Relaxed structures: TaAlCo4

In TaAlCo4, a fraction x of the Co atoms was replaced by Cu. Every composition used one cell of 6 atoms with 4 of these sites, and the atoms and the lattice relaxed.

TaAlCo4 (F-43m), relaxed in r2SCAN (VASP):
{"group": "F-43m", "cell": {"a": 6.572}, "sites": [["Al", "4c", 0.25, 0.25, 0.25], ["Co", "16e", 0.1238, 0.1238, 0.6238], ["Ta", "4a", 0, 0, 0]]}

TaAlCo4 (F-43m), relaxed in PBEsol (GPAW):
{"group": "F-43m", "cell": {"a": 6.572}, "sites": [["Al", "4c", 0.25, 0.25, 0.25], ["Co", "16e", 0.1239, 0.1239, 0.6239], ["Ta", "4a", 0, 0, 0]]}

TaAlCo2Cu2 (Imm2), unstable to distortion according to a learned potential, relaxed in PBEsol (GPAW):
{"group": "Imm2", "cell": {"a": 4.614, "b": 4.855, "c": 6.63}, "sites": [["Al", "2b", 0, 0.5, 0.2437], ["Co", "4d", 0, 0.2477, 0.6295], ["Cu", "4c", 0.25, 0.5, 0.8782], ["Ta", "2a", 0, 0, 0.9908]]}

TaAlCoCu3 (R3m), unstable to distortion according to a learned potential, relaxed in PBEsol (GPAW):
{"group": "R3m", "cell": {"a": 4.683, "c": 12.005}, "sites": [["Al", "3a", 0, 0, 0.7544], ["Co", "3a", 0, 0, 0.3734], ["Cu", "9b", 0, 0.5, 0.8735], ["Ta", "3a", 0, 0, 0.0018]]}

TaAlCu4 (F-43m), relaxed in PBEsol (GPAW):
{"group": "F-43m", "cell": {"a": 6.787}, "sites": [["Al", "4c", 0.25, 0.25, 0.25], ["Cu", "16e", 0.1252, 0.1252, 0.6252], ["Ta", "4a", 0, 0, 0]]}
